Tetragonal Ba4Zn6TlCdSn8 from first principles

This crystal was modelled from Ba2Zn3GaSn4 (P-4m2) by replacing 50% of the Ga by Tl in an ordered pattern, then replacing Ga by Cd.

How was it computed?
Structure relaxed by r2SCAN in a DFT program. Relaxed separately: PBEsol and the machine-learned potential PET-OMat-S.

Computing times, on virtual CPUs of a shared AMD EPYC server
Method | k-points | One run
r2SCAN | 5×5×5 | 2.4 min on 2 CPUs
PBEsol | 5×5×5 | 2.4 min on 1 CPU
r2SCAN+SOC | 5×5×5 | 2.3 min on 8 CPUs
HSE06 | 5×5×5 | 1.7 min on 16 CPUs
HSE03 | 5×5×5 | 83 s on 16 CPUs
PET-OMat-S | n/a | under 1 s on 1 CPU
One run is the wall time to compute the 20-atom cell from scratch, at fixed geometry with those k-points, plus any analysis of its bands, orbitals and charges, which differs between methods.

The density of states is a broadened average over interpolated bands, and can be 20% or more from the value at the Fermi level itself.

Where are the atoms?
The crystal is tetragonal, I-42m (No. 121), with a = 6.877 Å, c = 22.748 Å. Its sites are Zn 4c (0, 1/2, 0), 8i (0.248, 0.248, 0.1866); Tl 2a (0, 0, 0); Cd 2b (0, 0, 1/2); Sn 4e (0, 0, 0.2508), 4d (0, 1/2, 1/4), 8i (0.255, 0.255, 0.0692); Ba 8i (0.251, 0.251, 0.3749).

What does the calculation predict?
Property | Method and value
Formation energy (eV/atom) | r2SCAN gives −0.442, PBEsol gives −0.429, PET-OMat-S gives −0.395
Volume per atom (Å³) | r2SCAN gives 26.90, PBEsol gives 25.96, PET-OMat-S gives 27.75
Bulk modulus (GPa) | PET-OMat-S gives 40
Density of states within 0.4 eV of E_F (states/eV per atom) | r2SCAN gives 0.27, PBEsol gives 0.28

It has no band gap in r2SCAN, and the states at the Fermi level are mainly Sn p. It has none in HSE06 or HSE03 either.

What is known of its stability?
At 0 K, PET-OMat-S finds no imaginary vibration in a supercell of 80 atoms.